Tetragonal Co2CuIn from first principles

This crystal was modelled from Ni2CuSn (Fm-3m) by relaxing it anew from a structure of space group P4/mmm, then replacing Sn by In, then replacing Ni by Co.

Method
r2SCAN: meta-GGA DFT (VASP), gave the structure
PBEsol: plane-wave DFT (VASP), relaxed for itself
PBEsol+SOC: plane-wave DFT (VASP), at the r2SCAN geometry

Computing times, on virtual CPUs of a shared Intel Xeon server
Method | k-points | One run
r2SCAN (VASP) | 9×9×10 | not given
PBEsol (VASP) | 9×9×10 | not given
PBEsol+SOC (VASP) | 9×9×10 | not given
MGGAC (VASP) | 9×9×10 | not given
SCAN (GPAW) | 9×9×10 | 4.6 min on 8 CPUs
PBEsol+DMFT (w2dynamics) | 16×16×14 | not given
One run is the wall time to compute the 4-atom cell from scratch, at fixed geometry with those k-points, plus any analysis of its bands, orbitals and charges, which differs between methods. DMFT's k-points and times are for primitive cells, which can have fewer atoms, and one run covers its bands and all the iterations of its loop.

r2SCAN tends to overstate a metal's moments. Optical values are for the mean permittivity over polarisations, from direct transitions, broadened by 0.1 eV or more, and lack excitons, local fields and phonons. They have a k-mesh of their own (22×22×24), which can leave them a few per cent off. Free electrons have Gaussian fillings of 0.2 eV here, and an assumed damping of 0.1 eV. In tests on known metals, the reflectance of orange or red light was typically 5 points off, but up to 30 in coloured ones such as copper and gold. In tests on known crystals, the index and extinction at 193 nm were typically 0.1 off, and at times 0.6. Bulk Co2CuIn was computed with parallel spins. At its relaxed geometry under PBEsol, the lower of two antiparallel starts ends within 15 meV per magnetic atom, so the true order is left open. That test may not hold for r2SCAN, which finds much larger moments.

Structure
The crystal is tetragonal (P4/mmm). Its primitive cell in extended XYZ format, in Å:
4
Lattice="3.6641 0 0 0 3.6641 0 0 0 4.0517" pbc="T T T"
Co 0 1.832 2.026
Co 1.832 0 2.026
Cu 0 0 0
In 1.832 1.832 0

Properties
Formation energy (eV/atom): r2SCAN gives 0.160, PBEsol gives 0.204
Spin moment per atom (μB): r2SCAN gives 0.86, PBEsol gives 0.57, PBEsol+SOC gives 0.68
Volume per atom (Å³): r2SCAN gives 13.60, PBEsol gives 12.84
Reflectance at 589 nm (%): r2SCAN gives 48.6, PBEsol gives 57.2
Refractive index at 589 nm: r2SCAN gives 2.63, PBEsol gives 2.21
Extinction coefficient at 193 nm: r2SCAN gives 2.11, PBEsol gives 2.01

It has no band gap in r2SCAN, and the states at the Fermi level are mainly Co d. Dynamical mean-field theory (PBEsol+DMFT in w2dynamics; U = 7.3 eV and J = 0.88 eV on Co d) describes the paramagnet at 600 K. Such results depend on U and J. The paramagnet is a metal whose quasiparticles are damped, so its mass enhancement is rough. It has a mass enhancement of 4.2 and unscreened d moments of up to 1.2 μB.

Stability
At 0 K, PBEsol finds no imaginary vibration at the zone centre, though the machine-learned potential MACE-MPA-0 finds it unstable, with imaginary vibration in a supercell of 32 atoms (down to 78i cm⁻¹). In r2SCAN it is unstable against its elements.